Relaxed structures: Y2FeC

Biaxial strain was applied to Y2FeC in the (001) plane. Positive strain is tensile. Indices refer to the conventional cell of the ordered crystal (Immm). The atoms and the rest of the lattice relaxed, so that the only stress is the imposed one.

Y2FeC (Immm), spin-polarized, relaxed in PBEsol (VASP):
{"group": "Immm", "cell": {"a": 3.499, "b": 3.632, "c": 12.636}, "sites": [["C", "2d", 0, 0.5, 0], ["Fe", "2a", 0, 0, 0], ["Y", "4i", 0, 0, 0.3696]]}

Y2FeC (Immm), spin-polarized, relaxed in SOGGA (VASP):
{"group": "Immm", "cell": {"a": 3.487, "b": 3.627, "c": 12.615}, "sites": [["C", "2d", 0, 0.5, 0], ["Fe", "2a", 0, 0, 0], ["Y", "4i", 0, 0, 0.3694]]}

Y2FeC (Immm), -1% biaxial strain in the (001) plane, spin-polarized, relaxed in PBEsol (VASP):
{"group": "Immm", "cell": {"a": 3.464, "b": 3.596, "c": 12.782}, "sites": [["C", "2d", 0, 0.5, 0], ["Fe", "2a", 0, 0, 0], ["Y", "4i", 0, 0, 0.3702]]}

Y2FeC (Immm), -1% biaxial strain in the (001) plane, spin-polarized, relaxed in SOGGA (VASP):
{"group": "Immm", "cell": {"a": 3.452, "b": 3.591, "c": 12.76}, "sites": [["C", "2d", 0, 0.5, 0], ["Fe", "2a", 0, 0, 0], ["Y", "4i", 0, 0, 0.37]]}

Y2FeC (Immm), -0.5% biaxial strain in the (001) plane, spin-polarized, relaxed in PBEsol (VASP):
{"group": "Immm", "cell": {"a": 3.481, "b": 3.614, "c": 12.709}, "sites": [["C", "2d", 0, 0.5, 0], ["Fe", "2a", 0, 0, 0], ["Y", "4i", 0, 0, 0.3699]]}

Y2FeC (Immm), -0.5% biaxial strain in the (001) plane, spin-polarized, relaxed in SOGGA (VASP):
{"group": "Immm", "cell": {"a": 3.47, "b": 3.609, "c": 12.687}, "sites": [["C", "2d", 0, 0.5, 0], ["Fe", "2a", 0, 0, 0], ["Y", "4i", 0, 0, 0.3697]]}

Y2FeC (Immm), +0.5% biaxial strain in the (001) plane, spin-polarized, relaxed in PBEsol (VASP):
{"group": "Immm", "cell": {"a": 3.516, "b": 3.65, "c": 12.566}, "sites": [["C", "2d", 0, 0.5, 0], ["Fe", "2a", 0, 0, 0], ["Y", "4i", 0, 0, 0.3693]]}

Y2FeC (Immm), +0.5% biaxial strain in the (001) plane, spin-polarized, relaxed in SOGGA (VASP):
{"group": "Immm", "cell": {"a": 3.505, "b": 3.646, "c": 12.543}, "sites": [["C", "2d", 0, 0.5, 0], ["Fe", "2a", 0, 0, 0], ["Y", "4i", 0, 0, 0.369]]}

Y2FeC (Immm), +1% biaxial strain in the (001) plane, spin-polarized, relaxed in PBEsol (VASP):
{"group": "Immm", "cell": {"a": 3.534, "b": 3.668, "c": 12.494}, "sites": [["C", "2d", 0, 0.5, 0], ["Fe", "2a", 0, 0, 0], ["Y", "4i", 0, 0, 0.369]]}

Y2FeC (Immm), +1% biaxial strain in the (001) plane, spin-polarized, relaxed in SOGGA (VASP):
{"group": "Immm", "cell": {"a": 3.522, "b": 3.664, "c": 12.471}, "sites": [["C", "2d", 0, 0.5, 0], ["Fe", "2a", 0, 0, 0], ["Y", "4i", 0, 0, 0.3687]]}

Y2FeC (Immm), +1% biaxial strain in the (001) plane, other dimensions held, spin-polarized, relaxed in PBEsol (VASP):
{"group": "Immm", "cell": {"a": 3.534, "b": 3.668, "c": 12.637}, "sites": [["C", "2d", 0, 0.5, 0], ["Fe", "2a", 0, 0, 0], ["Y", "4i", 0, 0, 0.3701]]}

Y2FeC (Immm), +1% biaxial strain in the (001) plane, other dimensions held, spin-polarized, relaxed in SOGGA (VASP):
{"group": "Immm", "cell": {"a": 3.522, "b": 3.664, "c": 12.615}, "sites": [["C", "2d", 0, 0.5, 0], ["Fe", "2a", 0, 0, 0], ["Y", "4i", 0, 0, 0.3698]]}
